Crystal record: LaRu2AsP (I4mm)

The starting structure is a calculated one from the Open Quantum Materials Database.

Method
We optimised the atoms and lattice with plane-wave r2SCAN in our DFT code, keeping the symmetry. For comparison we relaxed it with PBEsol (our DFT code).

Computing times, on virtual CPUs of a shared AMD EPYC server
Method | k-points | One run
r2SCAN (our DFT code) | 9×9×9 | 49 s on 1 CPU
PBEsol (our DFT code) | 9×9×9 | 32 s on 1 CPU
MS1 (VASP) | 9×9×9 | not given
SCAN (GPAW) | 9×9×9 | not given
HSE06 (our DFT code) | 7×7×7 | 51 s on 4 CPUs
HSE12s+SOC (our DFT code) | 7×7×7 | 2.5 min on 12 CPUs
PBEsol+DMFT (w2dynamics) | 12×12×12 | not given
One run is the wall time to compute the 5-atom cell from scratch, at fixed geometry with those k-points, plus any analysis of its bands, orbitals and charges, which differs between methods. DMFT's k-points and times are for primitive cells, which can have fewer atoms, and one run covers its bands and all the iterations of its loop.

The formation energy's elemental references include orthorhombic P. The plasma energy is the unscreened one, from the bands' slopes on the Fermi surface, which was sampled on a fine grid of its own, and not on the k-mesh. It is not the plasmon's energy, which is shifted by transitions between bands. Among metals that have been measured, Drude fits to optical data mostly come within 10% of such values for simple and noble metals. They are up to about 40% lower for transition metals and their compounds, and lower still for strongly correlated ones. The mean over directions is a root mean square. The resistivity is only the part that phonons cause in a perfect, ordered crystal, by the Boltzmann equation with harmonic phonons and no thermal expansion. In tests, half of 74 compounds measured 1.1 to 2 times r2SCAN's value, or 1.2 to 2.1 times PBEsol's, in part from their defects. A quarter measured more, carbides often several times as much, and a few about a third less than was computed. With a mean free path under about 3 nm a real metal's resistivity begins to saturate. That is left out, and may be why PBEsol puts titanium's and vanadium's about 25% high. Vanadium's is 60% high in r2SCAN, which makes its coupling too strong. The mean over directions is the inverse of the mean conductivity, and is near a polycrystal's value.

Structure
{"space_group": "I4mm (No. 107)", "abc_angstrom": [4.093, 4.093, 10.992], "angles": [90, 90, 90], "sites": [["P", "2a", 0, 0, 0.3557], ["As", "2a", 0, 0, 0.6387], ["Ru", "4b", 0, 0.5, 0.2588], ["La", "2a", 0, 0, 0.9997]]}

Stability
At 0 K, r2SCAN finds no imaginary vibration in a supercell of 320 atoms.

Properties
Property | r2SCAN | PBEsol
Formation energy (eV/atom) | −1.018 | −0.943
Volume per atom (Å³) | 18.41 | 17.65
Resistivity from phonons at 300 K (mean over directions), in μΩ cm | 56.3 | 55.7
Drude plasma energy (mean over directions), in eV | 4.20 | 4.15

It has no band gap in r2SCAN, and the states at the Fermi level are mainly Ru d and La d. It has none in HSE06 or HSE12s+SOC either. Dynamical mean-field theory (PBEsol+DMFT in w2dynamics; U = 4.7 eV and J = 0.62 eV on Ru d; a static U of 2 eV on As p and 2 eV on P p; no 4f states) describes the paramagnet at 600 K. Such results depend on U and J, and some true Mott insulators stay metals. The paramagnet is a Fermi liquid. It has a mass enhancement of 1.1 and no large unscreened d moment.